Crystal record: Ta2VC3 (Immm)

The starting structure is that of TaC (Fm-3m), with 1/3 of the Ta replaced by V in one ordered arrangement.

Quantum ESPRESSO relaxed the cell in LDA, with GBRV 1.5 ultrasoft LDA pseudopotentials, cutoffs of 50 Ry for the orbitals and 400 Ry for the density, and Gaussian smearing of 0.1 eV. A copy was also relaxed with the machine-learned potential PET-MAD-S 1.6.

Computing times, on virtual CPUs of a shared server
Method | k-points | One run
LDA (Quantum ESPRESSO) | 12×12×12 | 2.6 min on 8 CPUs
PET-MAD-S 1.6 | n/a | under 1 s on 1 CPU
One run is the wall time to compute the 6-atom cell from scratch, at fixed geometry with those k-points, plus any analysis of its bands, orbitals and charges, which differs between methods.

The density of states is a broadened average over interpolated bands, and can be 20% or more from the value at the Fermi level itself. The formation energy's elemental references include diamond-cubic C.

data_Ta2VC3
_symmetry_space_group_name_H-M 'Immm'
_symmetry_Int_Tables_number 71
_cell_length_a 3.06
_cell_length_b 4.335
_cell_length_c 9.155
_cell_angle_alpha 90
_cell_angle_beta 90
_cell_angle_gamma 90
loop_
_atom_site_label
_atom_site_fract_x
_atom_site_fract_y
_atom_site_fract_z
C1 0.5 0 0.1614
C2 0 0.5 0
V1 0 0 0
Ta1 0 0 0.3345

At 0 K, PET-MAD-S 1.6 finds a vibration that is very soft or unstable.

Method | Formation energy (eV/atom) | Volume per atom (Å³) | Bulk modulus (GPa) | Density of states at E_F (states/eV per atom)
LDA | −0.592 | 10.12 | n/a | 0.42
PET-MAD-S 1.6 | −0.682 | 10.43 | 250 | n/a

It has no band gap in LDA, and the states at the Fermi level are mainly V d and Ta d.